Monoclinic WCu2Al8 from first principles

This crystal was built from WMo2Al8 (C2/m) by replacing Mo by Cu.

How was it computed?
We optimised the atoms and lattice with plane-wave r2SCAN in VASP, keeping the symmetry. For comparison we relaxed it with the machine-learned potential PET-MAD-S 1.6.

Computing times, on virtual CPUs of a shared Intel Xeon server
Method | k-points | One run
r2SCAN (VASP) | 10×10×4 | 4.1 min on 12 CPUs
PET-MAD-S 1.6 | n/a | under 1 s on 1 CPU
One run is the wall time to compute the 11-atom cell from scratch, at fixed geometry with those k-points, plus any analysis of its bands, orbitals and charges, which differs between methods.

The density of states is a broadened average over interpolated bands, and can be 20% or more from the value at the Fermi level itself.

Where are the atoms?
The crystal is monoclinic (C2/m). Its primitive cell in extended XYZ format, in Å:
11
Lattice="4.6235 -1.8059 -0.3606 4.6235 1.8059 -0.3606 -2.6837 0 9.8673" pbc="T T T"
Al 1.108 0 2.569
Al 5.456 0 6.577
Al 0.005 0 8.772
Al 6.558 0 0.374
Al 1.979 0 5.128
Al 4.584 0 4.018
Al 3.819 0 1.515
Al 2.744 0 7.631
Cu -0.789 0 6.118
Cu 7.352 0 3.028
W 0 0 0

What does the calculation predict?
Formation energy (eV/atom): r2SCAN gives −0.092, PET-MAD-S 1.6 gives −0.106
Volume per atom (Å³): r2SCAN gives 14.66, PET-MAD-S 1.6 gives 14.63
Bulk modulus (GPa): PET-MAD-S 1.6 gives 111
Density of states within 0.4 eV of E_F (states/eV per atom): r2SCAN gives 0.30

It has no band gap in r2SCAN.

What is known of its stability?
At 0 K, PET-MAD-S 1.6 finds no imaginary vibration in a supercell of 44 atoms.